Ti2TaMoS8 (Pmm2)

This crystal was modelled from Ti2VMoTe8 (Pmm2; itself made from MoTe2 by substitution) by replacing Te by S, then replacing V by Ta.

We optimised the atoms and lattice with plane-wave r2SCAN+rVV10 in VASP, keeping the symmetry. For comparison we relaxed it with rev-vdW-DF2 (VASP).

Computing times, on virtual CPUs of a shared Intel Xeon server
Method | k-points | One run
r2SCAN+rVV10 (VASP) | 9×3×5 | not given
rev-vdW-DF2 (VASP) | 9×3×5 | not given
PBEsol+DMFT (w2dynamics) | 10×6×4 | 14 min on 16 CPUs
One run is the wall time to compute the 12-atom cell from scratch, at fixed geometry with those k-points, plus any analysis of its bands, orbitals and charges, which differs between methods. DMFT's k-points and times are for primitive cells, which can have fewer atoms, and one run covers its bands and all the iterations of its loop.

The formation energy's elemental references include the S8 molecule. Optical values are for the mean permittivity over polarisations, from direct transitions, broadened by 0.1 eV or more, and lack excitons, local fields and phonons. They have a k-mesh of their own (12×4×8), which can leave them a few per cent off. Free electrons have Gaussian fillings of 0.2 eV here, and an assumed damping of 0.1 eV. In tests on known metals, the reflectance of orange or red light was typically 5 points off, but up to 30 in coloured ones such as copper and gold. In tests on known crystals, the index and extinction at 193 nm were typically 0.1 off, and at times 0.6. The density of states is a broadened average over interpolated bands, and can be 20% or more from the value at the Fermi level itself.

Property | r2SCAN+rVV10 | rev-vdW-DF2
Formation energy (eV/atom) | −1.279 | −1.211
Volume per atom (Å³) | 19.16 | 18.78
Reflectance at 589 nm (%) | 30.2 | 32.2
Refractive index at 589 nm | 3.28 | 3.36
Extinction coefficient at 193 nm | 2.01 | 1.97
Density of states within 0.4 eV of E_F (states/eV per atom) | 0.37 | 0.48

It has no band gap in r2SCAN+rVV10. The tight-binding model GFN1-xTB disagrees on the volume per atom, giving 16.99 Å³. Dynamical mean-field theory (PBEsol+DMFT in w2dynamics; U = 3.2 eV and J = 0.53 eV on Mo d; U = 3.7 eV and J = 0.57 eV on Ti d; a static U of 3 eV on S p) describes the paramagnet at 600 K. Such results depend on U and J, and some true Mott insulators stay metals. The paramagnet is a Fermi liquid. It has a mass enhancement of 1.1 and no large unscreened d moment.

The crystal is orthorhombic (Pmm2). Its primitive cell in extended XYZ format, in Å:
12
Lattice="3.2971 0 0 0 12.2024 0 0 0 5.716" pbc="T T T"
Ti 0 6.101 4.76
Ti 1.649 6.101 1.902
Ta 0 0 0.98
Mo 1.649 0 3.802
S 1.649 4.596 3.808
S 0 10.686 4.743
S 0 1.516 4.743
S 1.649 7.606 3.808
S 0 4.596 0.949
S 1.649 10.656 1.926
S 1.649 1.546 1.926
S 0 7.607 0.949